Relaxed structures: Pb2SSe

The amount of P in strained Pb2SSe was varied, by putting it in place of one S atom in cells of 28 and 16 atoms. In each cell the atoms and the lattice normal to the strained plane relaxed.

Pb2SSe (R-3m), under +1.5% of biaxial strain in the (0001) plane ({111} on the underlying cubic axes), relaxed in r2SCAN (VASP):
{"group": "R-3m", "cell": {"a": 4.308, "c": 20.864}, "sites": [["Pb", "6c", 0, 0, 0.2532], ["S", "3a", 0, 0, 0], ["Se", "3b", 0, 0, 0.5]]}

Pb2SSe (R-3m), under +1.5% of biaxial strain in the (0001) plane ({111} on the underlying cubic axes), relaxed in PBE (CP2K):
{"group": "R-3m", "cell": {"a": 4.308, "c": 21.218}, "sites": [["Pb", "6c", 0, 0, 0.253], ["S", "3a", 0, 0, 0], ["Se", "3b", 0, 0, 0.5]]}

P substituting for S in Pb2SSe (R-3m), under +1.5% of biaxial strain in the (0001) plane ({111} on the underlying cubic axes), 14.3% P, relaxed in PBEsol (VASP):
{"group": "R-3", "cell": {"a": 11.397, "c": 20.417}, "sites": [["P", "3b", 0, 0, 0.5], ["Pb", "6c", 0, 0, 0.2464], ["Pb", "18f", 0.0446, 0.8149, 0.421], ["Pb", "18f", 0.0485, 0.8094, 0.9134], ["S", "18f", 0.046, 0.8085, 0.1665], ["Se", "3a", 0, 0, 0], ["Se", "18f", 0.05, 0.812, 0.6666]]}

P substituting for S in Pb2SSe (R-3m), under +1.5% of biaxial strain in the (0001) plane ({111} on the underlying cubic axes), 14.3% P, relaxed in r2SCAN (VASP):
{"group": "R-3", "cell": {"a": 11.397, "c": 20.805}, "sites": [["P", "3b", 0, 0, 0.5], ["Pb", "6c", 0, 0, 0.2466], ["Pb", "18f", 0.0447, 0.8146, 0.4209], ["Pb", "18f", 0.0488, 0.8096, 0.9136], ["S", "18f", 0.0457, 0.8086, 0.1663], ["Se", "3a", 0, 0, 0], ["Se", "18f", 0.0503, 0.8126, 0.6663]]}

P substituting for S in Pb2SSe (R-3m), under +1.5% of biaxial strain in the (0001) plane ({111} on the underlying cubic axes), 14.3% P, relaxed in PBE (CP2K):
{"group": "R-3", "cell": {"a": 11.397, "c": 21.166}, "sites": [["P", "3b", 0, 0, 0.5], ["Pb", "6c", 0, 0, 0.247], ["Pb", "18f", 0.0443, 0.8146, 0.4209], ["Pb", "18f", 0.0489, 0.8096, 0.9138], ["S", "18f", 0.0457, 0.8089, 0.1664], ["Se", "3a", 0, 0, 0], ["Se", "18f", 0.0501, 0.8123, 0.6661]]}

P substituting for S in Pb2SSe (R-3m), under +1.5% of biaxial strain in the (0001) plane ({111} on the underlying cubic axes), 25% P, relaxed in PBEsol (VASP):
{"group": "R-3m", "cell": {"a": 8.616, "c": 20.18}, "sites": [["P", "3a", 0, 0, 0], ["Pb", "6c", 0, 0, 0.2541], ["Pb", "18h", 0.0055, 0.5027, 0.7459], ["S", "9e", 0, 0.5, 0], ["Se", "3b", 0, 0, 0.5], ["Se", "9d", 0, 0.5, 0.5]]}

P substituting for S in Pb2SSe (R-3m), under +1.5% of biaxial strain in the (0001) plane ({111} on the underlying cubic axes), 25% P, relaxed in r2SCAN (VASP):
{"group": "R-3m", "cell": {"a": 8.616, "c": 20.652}, "sites": [["P", "3a", 0, 0, 0], ["Pb", "6c", 0, 0, 0.2537], ["Pb", "18h", 0.005, 0.5025, 0.746], ["S", "9e", 0, 0.5, 0], ["Se", "3b", 0, 0, 0.5], ["Se", "9d", 0, 0.5, 0.5]]}

P substituting for S in Pb2SSe (R-3m), under +1.5% of biaxial strain in the (0001) plane ({111} on the underlying cubic axes), 25% P, relaxed in PBE (CP2K):
{"group": "R-3m", "cell": {"a": 8.616, "c": 21.036}, "sites": [["P", "3a", 0, 0, 0], ["Pb", "6c", 0, 0, 0.2532], ["Pb", "18h", 0.005, 0.5025, 0.746], ["S", "9e", 0, 0.5, 0], ["Se", "3b", 0, 0, 0.5], ["Se", "9d", 0, 0.5, 0.5]]}
